Triclinic K2Fe2As2O9 from first principles

The starting structure is that of Cs2Al2As2O9 (P-1), with Al replaced by Fe, and Cs replaced by K.

VASP relaxed the atoms and the lattice in PBE+U, with PBE PAW potentials (O, K_sv, Fe_pv, As), a 520 eV cutoff, Gaussian smearing of 0.05 eV, U = 5.3 eV on Fe d and 5×3×3 k-points along the computed cell's own vectors. r2SCAN was run once at that geometry, with no U, from the same starting spins. The spins are collinear and spin–orbit coupling is left out, so no moment has an orbital part. An atom's moment is the part within a sphere round it, so the atoms' moments needn't add up to the cell's. In a test, such moments on V to Ni lay typically 0.2 to 0.4 μB from measured ordered moments. In a test, a search of spin orders like the one below ended with antiparallel spins for three in four known antiferromagnets, and with parallel ones for seven in eight ferromagnets.

Computing times, on virtual CPUs of a shared Intel Xeon server
Method | k-points | Work | Runs | Total CPU time
PBE+U (VASP) | 5×3×3 | 1 cell of 15 atoms, relaxed | 5 | 51 min
r2SCAN (VASP) | 5×3×3 | 1 cell of 15 atoms, fixed geometry | 1 | 26 min
A total includes any relaxation, mostly from another method's geometry, and further runs for band edges, spin states, other properties or references, whose cells and meshes can differ.

The PBE+U formation energy is against the pure elements, each relaxed by the same method but with no U on Fe. It includes the fitted corrections of Wang et al. (2021) that the Materials Project uses: −0.687 eV for each O and −2.256 eV for each Fe. In a test on known compounds, such values lay typically 0.05 eV per atom from measured enthalpies, and over 0.18 in one case of ten. It doesn't show whether the crystal is stable against other compounds.

Net spin moment of the 15-atom cell: PBE+U gives 0.00 μB, r2SCAN gives 0.00 μB
Formation energy: PBE+U gives −1.857 eV/atom
Volume: PBE+U gives 17.98 Å³ per atom

In PBE+U the state given has antiparallel spins that cancel, and a gap at the computed k-points. Its spins started with sizes of 5 μB on Fe. The crystal was first relaxed from a start with parallel spins, and one other pattern of signs was then tried at that geometry. That lay 122 meV per atom of Fe below the first state, so it was relaxed in its turn and is the one given. The first had parallel spins, with a net moment of 10.00 μB for this cell. An order that wasn't tried may lie lower. The relaxation kept the symmetry of the atoms and their starting spins. Any distortions of under 0.02 Å were then averaged out.

The crystal is triclinic (P-1). Its 15-atom cell in JSON:
{"lattice_angstrom": [[5.1663, -0.2078, 0.2193], [-2.6192, 7.331, -0.2626], [-2.0982, -1.7551, 7.1751]], "species": ["O", "O", "O", "O", "O", "O", "O", "O", "O", "K", "K", "Fe", "Fe", "As", "As"], "fractional": [[0.4708, 0.801, 0.2742], [0.5292, 0.199, 0.7258], [0.913, 0.7025, 0.0425], [0.087, 0.2975, 0.9575], [0.0289, 0.7626, 0.4336], [0.9711, 0.2374, 0.5664], [0.7429, 0.9196, 0.711], [0.2571, 0.0804, 0.289], [0.5, 0.5, 0.5], [0.3635, 0.6687, 0.8759], [0.6365, 0.3313, 0.1241], [0.673, 0.7436, 0.4821], [0.327, 0.2564, 0.5179], [0.1512, 0.8343, 0.252], [0.8488, 0.1657, 0.748]]}

Spin moments in μB, in the same order of atoms:
PBE+U: 0.10 −0.10 0.00 0.00 0.10 −0.10 0.08 −0.08 0.00 0.00 0.00 4.19 −4.19 0.01 −0.01
r2SCAN: 0.13 −0.13 0.00 0.00 0.12 −0.12 0.11 −0.11 0.00 0.00 0.00 3.97 −3.97 0.01 −0.01